Relaxed structures: Sn3Si4Ge7

In Sn3Si4Ge7, one Ge atom in 14 (site 2 of 3) was replaced by C, As or Sb. All runs used one cell of 28 atoms, in which the atoms and the lattice relaxed.

Sn3Si4Ge7 (R3), relaxed in r2SCAN+SOC (our DFT code):
{"group": "R3", "cell": {"a": 10.804, "c": 10.017}, "sites": [["Ge", "3a", 0, 0, 0.6002], ["Ge", "9b", 0.0519, 0.7998, 0.2881], ["Ge", "9b", 0.1616, 0.4346, 0.5955], ["Si", "3a", 0, 0, 0.8431], ["Si", "9b", 0.0471, 0.8097, 0.5281], ["Sn", "9b", 0.1431, 0.4259, 0.8572]]}

Sn3Si4Ge7 (R3), relaxed in HSEsol (our DFT code):
{"group": "R3", "cell": {"a": 10.733, "c": 9.945}, "sites": [["Ge", "3a", 0, 0, 0.6], ["Ge", "9b", 0.0519, 0.8, 0.2878], ["Ge", "9b", 0.1612, 0.4346, 0.5957], ["Si", "3a", 0, 0, 0.8431], ["Si", "9b", 0.0472, 0.8099, 0.5281], ["Sn", "9b", 0.1432, 0.4259, 0.8573]]}

Sn3Si4Ge7 (R3), relaxed in HSE06 (our DFT code):
{"group": "R3", "cell": {"a": 10.82, "c": 10.025}, "sites": [["Ge", "3a", 0, 0, 0.6001], ["Ge", "9b", 0.0518, 0.7998, 0.2878], ["Ge", "9b", 0.1613, 0.4346, 0.5956], ["Si", "3a", 0, 0, 0.8432], ["Si", "9b", 0.0472, 0.8098, 0.5281], ["Sn", "9b", 0.143, 0.4258, 0.8573]]}

Sn3Si4Ge7 (R3), relaxed in rev-vdW-DF2 (CP2K):
{"group": "R3", "cell": {"a": 10.96, "c": 10.162}, "sites": [["Ge", "3a", 0, 0, 0.5997], ["Ge", "9b", 0.0519, 0.7994, 0.2889], ["Ge", "9b", 0.1622, 0.4349, 0.5949], ["Si", "3a", 0, 0, 0.8419], ["Si", "9b", 0.0471, 0.8096, 0.5285], ["Sn", "9b", 0.1431, 0.4257, 0.8571]]}

C substituting for Ge (site 2 of 3) in Sn3Si4Ge7 (R3), 1 in 14, relaxed in r2SCAN (our DFT code):
{"group": "R3", "cell": {"a": 10.607, "c": 19.734}, "sites": [["C", "3a", 0, 0, 0.3009], ["Ge", "3a", 0, 0, 0.8008], ["Ge", "9b", 0.0591, 0.8339, 0.4603], ["Ge", "9b", 0.0682, 0.8249, 0.9619], ["Ge", "9b", 0.1327, 0.4034, 0.3131], ["Ge", "9b", 0.1378, 0.4239, 0.8151], ["Si", "3a", 0, 0, 0.4028], ["Si", "3a", 0, 0, 0.9216], ["Si", "9b", 0.139, 0.4282, 0.4342], ["Si", "9b", 0.1714, 0.4676, 0.9363], ["Sn", "9b", 0.0472, 0.807, 0.0934], ["Sn", "9b", 0.0585, 0.8189, 0.5936]]}

C substituting for Ge (site 2 of 3) in Sn3Si4Ge7 (R3), 1 in 14, relaxed in PBEsol (our DFT code):
{"group": "R3", "cell": {"a": 10.602, "c": 19.634}, "sites": [["C", "3a", 0, 0, 0.3007], ["Ge", "3a", 0, 0, 0.8005], ["Ge", "9b", 0.0595, 0.8344, 0.4601], ["Ge", "9b", 0.0703, 0.8257, 0.9604], ["Ge", "9b", 0.1327, 0.4019, 0.3134], ["Ge", "9b", 0.1384, 0.4247, 0.8154], ["Si", "3a", 0, 0, 0.4025], ["Si", "3a", 0, 0, 0.9218], ["Si", "9b", 0.1384, 0.4285, 0.4351], ["Si", "9b", 0.1731, 0.4705, 0.9369], ["Sn", "9b", 0.0471, 0.8066, 0.0928], ["Sn", "9b", 0.0596, 0.8196, 0.5939]]}

C substituting for Ge (site 2 of 3) in Sn3Si4Ge7 (R3), 1 in 14, relaxed in r2SCAN+SOC (our DFT code):
{"group": "R3", "cell": {"a": 10.604, "c": 19.731}, "sites": [["C", "3a", 0, 0, 0.301], ["Ge", "3a", 0, 0, 0.8009], ["Ge", "9b", 0.0591, 0.8339, 0.4603], ["Ge", "9b", 0.0683, 0.8249, 0.962], ["Ge", "9b", 0.1327, 0.4035, 0.3131], ["Ge", "9b", 0.1379, 0.424, 0.815], ["Si", "3a", 0, 0, 0.4029], ["Si", "3a", 0, 0, 0.9217], ["Si", "9b", 0.139, 0.4282, 0.4342], ["Si", "9b", 0.1714, 0.4677, 0.9363], ["Sn", "9b", 0.0472, 0.807, 0.0934], ["Sn", "9b", 0.0585, 0.8189, 0.5936]]}

C substituting for Ge (site 2 of 3) in Sn3Si4Ge7 (R3), 1 in 14, relaxed in HSEsol (our DFT code):
{"group": "R3", "cell": {"a": 10.53, "c": 19.581}, "sites": [["C", "3a", 0, 0, 0.3008], ["Ge", "3a", 0, 0, 0.8007], ["Ge", "9b", 0.0586, 0.8339, 0.4603], ["Ge", "9b", 0.0682, 0.8246, 0.962], ["Ge", "9b", 0.1329, 0.4034, 0.3131], ["Ge", "9b", 0.1381, 0.4244, 0.815], ["Si", "3a", 0, 0, 0.4024], ["Si", "3a", 0, 0, 0.9218], ["Si", "9b", 0.139, 0.4283, 0.4344], ["Si", "9b", 0.1721, 0.4685, 0.9365], ["Sn", "9b", 0.0471, 0.8069, 0.0933], ["Sn", "9b", 0.0588, 0.8193, 0.5936]]}

C substituting for Ge (site 2 of 3) in Sn3Si4Ge7 (R3), 1 in 14, relaxed in HSE06 (our DFT code):
{"group": "R3", "cell": {"a": 10.612, "c": 19.736}, "sites": [["C", "3a", 0, 0, 0.3009], ["Ge", "3a", 0, 0, 0.8008], ["Ge", "9b", 0.0589, 0.834, 0.4602], ["Ge", "9b", 0.0681, 0.8245, 0.9621], ["Ge", "9b", 0.1328, 0.4034, 0.3131], ["Ge", "9b", 0.1381, 0.4243, 0.815], ["Si", "3a", 0, 0, 0.4023], ["Si", "3a", 0, 0, 0.9218], ["Si", "9b", 0.139, 0.4282, 0.4343], ["Si", "9b", 0.1721, 0.4684, 0.9365], ["Sn", "9b", 0.0472, 0.8069, 0.0934], ["Sn", "9b", 0.0587, 0.8191, 0.5935]]}

As substituting for Ge (site 2 of 3) in Sn3Si4Ge7 (R3), 1 in 14, relaxed in r2SCAN (our DFT code):
{"group": "R3", "cell": {"a": 10.846, "c": 20.125}, "sites": [["As", "3a", 0, 0, 0.2999], ["Ge", "3a", 0, 0, 0.8004], ["Ge", "9b", 0.0583, 0.8277, 0.9644], ["Ge", "9b", 0.0611, 0.828, 0.4639], ["Ge", "9b", 0.1337, 0.4151, 0.8109], ["Ge", "9b", 0.1346, 0.4153, 0.3112], ["Si", "3a", 0, 0, 0.4228], ["Si", "3a", 0, 0, 0.9212], ["Si", "9b", 0.1388, 0.424, 0.9305], ["Si", "9b", 0.1425, 0.4298, 0.431], ["Sn", "9b", 0.0506, 0.8097, 0.0953], ["Sn", "9b", 0.0515, 0.8109, 0.5946]]}

As substituting for Ge (site 2 of 3) in Sn3Si4Ge7 (R3), 1 in 14, relaxed in PBEsol (our DFT code):
{"group": "R3", "cell": {"a": 10.819, "c": 20.12}, "sites": [["As", "3a", 0, 0, 0.2998], ["Ge", "3a", 0, 0, 0.8003], ["Ge", "9b", 0.0585, 0.8278, 0.9644], ["Ge", "9b", 0.0613, 0.8283, 0.4639], ["Ge", "9b", 0.1341, 0.4153, 0.8111], ["Ge", "9b", 0.1352, 0.4148, 0.3115], ["Si", "3a", 0, 0, 0.4224], ["Si", "3a", 0, 0, 0.9208], ["Si", "9b", 0.1395, 0.4253, 0.9306], ["Si", "9b", 0.1427, 0.4303, 0.4312], ["Sn", "9b", 0.0508, 0.8098, 0.0951], ["Sn", "9b", 0.0523, 0.8116, 0.5945]]}

As substituting for Ge (site 2 of 3) in Sn3Si4Ge7 (R3), 1 in 14, relaxed in r2SCAN+SOC (our DFT code):
{"group": "R3", "cell": {"a": 10.844, "c": 20.121}, "sites": [["As", "3a", 0, 0, 0.2999], ["Ge", "3a", 0, 0, 0.8004], ["Ge", "9b", 0.0583, 0.8276, 0.9644], ["Ge", "9b", 0.0611, 0.8279, 0.4639], ["Ge", "9b", 0.1337, 0.4152, 0.8109], ["Ge", "9b", 0.1346, 0.4153, 0.3111], ["Si", "3a", 0, 0, 0.4229], ["Si", "3a", 0, 0, 0.9212], ["Si", "9b", 0.1388, 0.424, 0.9305], ["Si", "9b", 0.1425, 0.4298, 0.431], ["Sn", "9b", 0.0506, 0.8097, 0.0953], ["Sn", "9b", 0.0515, 0.8109, 0.5947]]}

As substituting for Ge (site 2 of 3) in Sn3Si4Ge7 (R3), 1 in 14, relaxed in HSE06 (our DFT code):
{"group": "R3", "cell": {"a": 10.856, "c": 20.003}, "sites": [["As", "3a", 0, 0, 0.2993], ["Ge", "3a", 0, 0, 0.8001], ["Ge", "9b", 0.0578, 0.8271, 0.9644], ["Ge", "9b", 0.0603, 0.8273, 0.4634], ["Ge", "9b", 0.1332, 0.4154, 0.8107], ["Ge", "9b", 0.1339, 0.4159, 0.311], ["Si", "3a", 0, 0, 0.4223], ["Si", "3a", 0, 0, 0.9214], ["Si", "9b", 0.1382, 0.4234, 0.9311], ["Si", "9b", 0.1426, 0.4298, 0.4314], ["Sn", "9b", 0.0498, 0.8096, 0.0955], ["Sn", "9b", 0.0503, 0.8103, 0.5948]]}

Sb substituting for Ge (site 2 of 3) in Sn3Si4Ge7 (R3), 1 in 14, relaxed in r2SCAN (our DFT code):
{"group": "R3", "cell": {"a": 10.918, "c": 20.211}, "sites": [["Ge", "3a", 0, 0, 0.8], ["Ge", "9b", 0.0561, 0.8285, 0.9651], ["Ge", "9b", 0.0613, 0.8263, 0.465], ["Ge", "9b", 0.1321, 0.4123, 0.8095], ["Ge", "9b", 0.1346, 0.419, 0.3107], ["Sb", "3a", 0, 0, 0.2991], ["Si", "3a", 0, 0, 0.429], ["Si", "3a", 0, 0, 0.921], ["Si", "9b", 0.129, 0.4117, 0.9285], ["Si", "9b", 0.1439, 0.4301, 0.4304], ["Sn", "9b", 0.0485, 0.8075, 0.5951], ["Sn", "9b", 0.0515, 0.8103, 0.0959]]}

Sb substituting for Ge (site 2 of 3) in Sn3Si4Ge7 (R3), 1 in 14, relaxed in PBEsol (our DFT code):
{"group": "R3", "cell": {"a": 10.913, "c": 20.175}, "sites": [["Ge", "3a", 0, 0, 0.7998], ["Ge", "9b", 0.056, 0.8284, 0.9652], ["Ge", "9b", 0.0616, 0.8265, 0.4648], ["Ge", "9b", 0.1325, 0.4124, 0.8095], ["Ge", "9b", 0.135, 0.4188, 0.3109], ["Sb", "3a", 0, 0, 0.2989], ["Si", "3a", 0, 0, 0.4288], ["Si", "3a", 0, 0, 0.9208], ["Si", "9b", 0.1294, 0.4123, 0.9287], ["Si", "9b", 0.1441, 0.4306, 0.4305], ["Sn", "9b", 0.0489, 0.8079, 0.5951], ["Sn", "9b", 0.0516, 0.8104, 0.096]]}

Sb substituting for Ge (site 2 of 3) in Sn3Si4Ge7 (R3), 1 in 14, relaxed in r2SCAN+SOC (our DFT code):
{"group": "R3", "cell": {"a": 10.916, "c": 20.209}, "sites": [["Ge", "3a", 0, 0, 0.8001], ["Ge", "9b", 0.0561, 0.8285, 0.9651], ["Ge", "9b", 0.0613, 0.8263, 0.465], ["Ge", "9b", 0.1322, 0.4123, 0.8095], ["Ge", "9b", 0.1346, 0.419, 0.3107], ["Sb", "3a", 0, 0, 0.2991], ["Si", "3a", 0, 0, 0.4291], ["Si", "3a", 0, 0, 0.921], ["Si", "9b", 0.129, 0.4117, 0.9285], ["Si", "9b", 0.1439, 0.4301, 0.4304], ["Sn", "9b", 0.0485, 0.8075, 0.5951], ["Sn", "9b", 0.0515, 0.8103, 0.0959]]}

Sb substituting for Ge (site 2 of 3) in Sn3Si4Ge7 (R3), 1 in 14, relaxed in HSE06 (our DFT code):
{"group": "R3", "cell": {"a": 10.917, "c": 20.107}, "sites": [["Ge", "3a", 0, 0, 0.7998], ["Ge", "9b", 0.0555, 0.8279, 0.9652], ["Ge", "9b", 0.0607, 0.8257, 0.4647], ["Ge", "9b", 0.1317, 0.4126, 0.8093], ["Ge", "9b", 0.1343, 0.4192, 0.3105], ["Sb", "3a", 0, 0, 0.2983], ["Si", "3a", 0, 0, 0.4285], ["Si", "3a", 0, 0, 0.9213], ["Si", "9b", 0.129, 0.4115, 0.929], ["Si", "9b", 0.1439, 0.43, 0.4305], ["Sn", "9b", 0.0481, 0.8076, 0.5953], ["Sn", "9b", 0.0508, 0.8103, 0.0961]]}

Sb substituting for Ge (site 2 of 3) in Sn3Si4Ge7 (R3), 1 in 14, relaxed in rev-vdW-DF2 (CP2K):
{"group": "R3", "cell": {"a": 11.106, "c": 20.514}, "sites": [["Ge", "3a", 0, 0, 0.7997], ["Ge", "9b", 0.0563, 0.829, 0.965], ["Ge", "9b", 0.0618, 0.8269, 0.4645], ["Ge", "9b", 0.132, 0.412, 0.8096], ["Ge", "9b", 0.1346, 0.4186, 0.3111], ["Sb", "3a", 0, 0, 0.2989], ["Si", "3a", 0, 0, 0.4283], ["Si", "3a", 0, 0, 0.9205], ["Si", "9b", 0.1293, 0.4121, 0.9289], ["Si", "9b", 0.1439, 0.4303, 0.4306], ["Sn", "9b", 0.0489, 0.8077, 0.5951], ["Sn", "9b", 0.0518, 0.8103, 0.096]]}
